Relaxed structures: VMoN2

In VMoN2, every N atom was replaced by P or As. Each began in the structure of VMoN2, and the atoms and the lattice relaxed within its symmetry.

VMoP2 (P-6m2), unstable to distortion according to a learned potential, relaxed in PBE (VASP):
{"group": "P-6m2", "cell": {"a": 3.254, "c": 12.45}, "sites": [["Mo", "2h", "1/3", "2/3", 0.1273], ["P", "1d", "1/3", "2/3", 0.5], ["P", "1e", "2/3", "1/3", 0], ["P", "2g", 0, 0, 0.2583], ["V", "2i", "2/3", "1/3", 0.3793]]}
